Relaxed structures: Sr10Bi4O3

One point defect at a time was put into Sr10Bi4O3: Sr vacancy (site 2 of 4); Bi-on-Sr antisite (site 2 of 4). The perfect cell has 34 atoms. Its lattice was held, and the atoms relaxed.

Sr10Bi4O3 (I4/mmm), relaxed in r2SCAN:
{"group": "I4/mmm", "cell": {"a": 5.056, "c": 39.394}, "sites": [["Bi", "4e", 0, 0, 0.302], ["Bi", "4e", 0, 0, 0.4328], ["O", "2a", 0, 0, 0], ["O", "4e", 0, 0, 0.1307], ["Sr", "4c", 0, 0.5, 0], ["Sr", "4e", 0, 0, 0.0677], ["Sr", "4e", 0, 0, 0.2152], ["Sr", "8g", 0, 0.5, 0.136]]}

Sr10Bi4O3 (I4/mmm), relaxed in PBEsol:
{"group": "I4/mmm", "cell": {"a": 5.021, "c": 38.608}, "sites": [["Bi", "4e", 0, 0, 0.3019], ["Bi", "4e", 0, 0, 0.4328], ["O", "2a", 0, 0, 0], ["O", "4e", 0, 0, 0.1319], ["Sr", "4c", 0, 0.5, 0], ["Sr", "4e", 0, 0, 0.0677], ["Sr", "4e", 0, 0, 0.2143], ["Sr", "8g", 0, 0.5, 0.1362]]}

A neutral Sr vacancy (site 2 of 4) in Sr10Bi4O3 (I4/mmm), 34-atom cell, relaxed in r2SCAN:
33
Lattice="5.0557 5.0557 0 5.0557 -5.0557 0 2.5278 2.5278 -19.6971" pbc="T T T"
O 7.584 2.528 -19.577
Sr 7.582 -0.077 -19.501
Sr 4.979 2.527 -19.501
Sr 10.189 2.529 -19.501
Sr 7.585 5.133 -19.501
Bi 5.056 0 -17.001
Sr 7.584 2.528 -16.979
Bi 5.056 5.056 -17.003
Sr 7.584 -0.076 -14.457
Sr 4.979 2.529 -14.457
O 7.584 2.528 -14.52
Sr 10.188 2.527 -14.457
Sr 7.583 5.132 -14.457
O 2.528 2.528 -14.003
Bi 5.056 0 -12
Bi 5.056 5.056 -11.982
Sr 2.528 2.528 -11.511
Sr 7.584 2.528 -11.491
Sr 5.056 0 -8.655
Sr 5.056 5.056 -8.599
Bi 7.584 2.528 -7.87
Bi 2.528 2.528 -7.846
Sr 5.055 -2.521 -5.379
Sr 2.535 -0.001 -5.379
Sr 7.576 0.001 -5.379
Sr 5.056 2.521 -5.379
O 5.056 5.056 -5.163
O 5.056 0 -5.041
Sr 5.056 5.056 -2.658
Sr 5.056 0 -2.553
Bi 2.528 2.528 -2.597
Bi 7.584 2.528 -2.601
O 5.056 5.056 -0.229

A neutral Sr vacancy (site 2 of 4) in Sr10Bi4O3 (I4/mmm), 34-atom cell, relaxed in PBEsol:
33
Lattice="5.0209 5.0209 0 5.0209 -5.0209 0 2.5104 2.5104 -19.304" pbc="T T T"
O 7.531 2.51 -19.197
Sr 7.531 -0.076 -19.12
Sr 4.945 2.51 -19.12
Sr 10.117 2.511 -19.12
Sr 7.532 5.097 -19.12
Bi 5.021 0 -16.67
Bi 5.021 5.021 -16.671
Sr 7.531 2.51 -16.639
Sr 7.533 -0.078 -14.163
Sr 4.943 2.512 -14.163
O 7.531 2.51 -14.188
Sr 10.119 2.509 -14.163
Sr 7.53 5.099 -14.163
O 2.51 2.51 -13.716
Bi 5.021 0 -11.752
Bi 5.021 5.021 -11.73
Sr 2.51 2.51 -11.255
Sr 7.531 2.51 -11.285
Sr 5.021 0 -8.445
Sr 5.021 5.021 -8.378
Bi 2.51 2.51 -7.688
Bi 7.531 2.51 -7.716
Sr 5.02 -2.502 -5.276
Sr 2.519 -0.001 -5.276
Sr 7.522 0.001 -5.276
Sr 5.022 2.502 -5.276
O 5.021 5.021 -5.11
O 5.021 0 -4.978
Bi 7.531 2.51 -2.551
Sr 5.021 5.021 -2.619
Sr 5.021 0 -2.505
Bi 2.51 2.51 -2.549
O 5.021 5.021 -0.218

A neutral Bi-on-Sr antisite (site 2 of 4) in Sr10Bi4O3 (I4/mmm), 34-atom cell, relaxed in r2SCAN:
34
Lattice="5.0557 5.0557 0 5.0557 -5.0557 0 2.5278 2.5278 -19.6971" pbc="T T T"
O 7.584 2.528 -19.658
Sr 7.583 -0.111 -19.586
Sr 4.944 2.527 -19.586
Sr 10.223 2.529 -19.586
Sr 7.584 5.167 -19.586
Bi 5.056 0 -16.978
Bi 2.528 2.528 -16.97
Bi 5.056 5.056 -16.981
Sr 7.584 2.528 -16.927
O 7.584 2.528 -14.454
Sr 7.587 -0.113 -14.309
Sr 4.943 2.532 -14.309
Sr 10.224 2.524 -14.309
Sr 7.58 5.169 -14.309
O 2.528 2.528 -13.595
Bi 5.056 0 -11.9
Bi 5.056 5.056 -11.853
Sr 7.584 2.528 -11.423
Sr 2.528 2.528 -11.28
Sr 5.056 0 -8.615
Sr 5.056 5.056 -8.459
Bi 7.584 2.528 -7.884
Bi 2.528 2.528 -7.808
Sr 5.053 -2.508 -5.446
Sr 2.548 -0.003 -5.446
Sr 7.564 0.003 -5.446
Sr 5.059 2.508 -5.446
O 5.056 5.056 -5.422
O 5.056 0 -5.133
Sr 5.056 5.056 -2.866
Bi 2.528 2.528 -2.732
Bi 7.584 2.528 -2.743
Sr 5.056 0 -2.602
O 5.056 5.056 -0.602

A neutral Bi-on-Sr antisite (site 2 of 4) in Sr10Bi4O3 (I4/mmm), 34-atom cell, relaxed in PBEsol:
34
Lattice="5.0209 5.0209 0 5.0209 -5.0209 0 2.5104 2.5104 -19.304" pbc="T T T"
O 7.531 2.51 -19.273
Sr 7.531 -0.103 -19.225
Sr 4.918 2.51 -19.225
Sr 10.145 2.511 -19.225
Sr 7.532 5.124 -19.225
Bi 5.021 5.021 -16.652
Bi 5.021 0 -16.649
Bi 2.51 2.51 -16.633
Sr 7.531 2.51 -16.594
O 7.531 2.51 -14.131
Sr 7.536 -0.108 -14.003
Sr 4.913 2.515 -14.003
Sr 10.15 2.506 -14.003
Sr 7.527 5.129 -14.003
O 2.51 2.51 -13.314
Bi 5.021 0 -11.649
Bi 5.021 5.021 -11.601
Sr 7.531 2.51 -11.202
Sr 2.51 2.51 -11.02
Sr 5.021 0 -8.394
Sr 5.021 5.021 -8.237
Bi 7.531 2.51 -7.73
Bi 2.51 2.51 -7.641
O 5.021 5.021 -5.375
Sr 5.016 -2.489 -5.341
Sr 2.532 -0.004 -5.341
Sr 7.51 0.004 -5.341
Sr 5.025 2.489 -5.341
O 5.021 0 -5.074
Sr 5.021 5.021 -2.834
Bi 2.51 2.51 -2.67
Bi 7.531 2.51 -2.677
Sr 5.021 0 -2.561
O 5.021 5.021 -0.591
